Relaxed structures: C23H12F3NO6S4

Hydrostatic pressure was applied to C23H12F3NO6S4. The atoms and the lattice relaxed at each pressure.

C23H12F3NO6S4 (P-1), at 2 GPa, relaxed in r2SCAN+D3(BJ):
{"group": "P-1", "cell": {"a": 7.281, "b": 7.797, "c": 18.088, "alpha": 78.5, "beta": 82.43, "gamma": 76.21}, "sites": [["C", "2i", 0.0021, 0.0721, 0.7939], ["C", "2i", 0.0192, 0.6155, 0.2782], ["C", "2i", 0.0394, 0.6655, 0.3461], ["C", "2i", 0.0478, 0.4329, 0.2744], ["C", "2i", 0.0859, 0.9736, 0.8637], ["C", "2i", 0.102, 0.5352, 0.4067], ["C", "2i", 0.1031, 0.7945, 0.8954], ["C", "2i", 0.1081, 0.2708, 0.8498], ["C", "2i", 0.1085, 0.3039, 0.3359], ["C", "2i", 0.1412, 0.3551, 0.4015], ["C", "2i", 0.1479, 0.0921, 0.8974], ["C", "2i", 0.1885, 0.7369, 0.9632], ["C", "2i", 0.212, 0.2176, 0.4673], ["C", "2i", 0.2309, 0.0381, 0.9649], ["C", "2i", 0.252, 0.8575, 0.9973], ["C", "2i", 0.2924, 0.7334, 0.5664], ["C", "2i", 0.3339, 0.5506, 0.0845], ["C", "2i", 0.3642, 0.8346, 0.6703], ["C", "2i", 0.3984, 0.4141, 0.14], ["C", "2i", 0.4655, 0.1098, 0.2284], ["C", "2i", 0.4658, 0.779, 0.7395], ["C", "2i", 0.4806, 0.9172, 0.257], ["C", "2i", 0.4875, 0.6922, 0.3611], ["F", "2i", 0.0727, 0.143, 0.5089], ["F", "2i", 0.2883, 0.2871, 0.5153], ["F", "2i", 0.3458, 0.0807, 0.4458], ["H", "2i", 0.0086, 0.8045, 0.3514], ["H", "2i", 0.0263, 0.3921, 0.2235], ["H", "2i", 0.0567, 0.7019, 0.8688], ["H", "2i", 0.1228, 0.5757, 0.4581], ["H", "2i", 0.1321, 0.1637, 0.3316], ["H", "2i", 0.1568, 0.825, 0.573], ["H", "2i", 0.2751, 0.6053, 0.5569], ["H", "2i", 0.2794, 0.1309, 0.9909], ["H", "2i", 0.3583, 0.3487, 0.6457], ["H", "2i", 0.3805, 0.7944, 0.5205], ["H", "2i", 0.4244, 0.6147, 0.3323], ["H", "2i", 0.4362, 0.6788, 0.4205], ["N", "2i", 0.0299, 0.25, 0.785], ["O", "2i", 0.0803, 0.9829, 0.2471], ["O", "2i", 0.1316, 0.4097, 0.8628], ["O", "2i", 0.2718, 0.9828, 0.6494], ["O", "2i", 0.3851, 0.6949, 0.6349], ["O", "2i", 0.4328, 0.8797, 0.3303], ["O", "2i", 0.4641, 0.1924, 0.7845], ["S", "2i", 0.2269, 0.5155, 0.0094], ["S", "2i", 0.3638, 0.7686, 0.0797], ["S", "2i", 0.3706, 0.1957, 0.1425], ["S", "2i", 0.481, 0.5613, 0.7867]]}
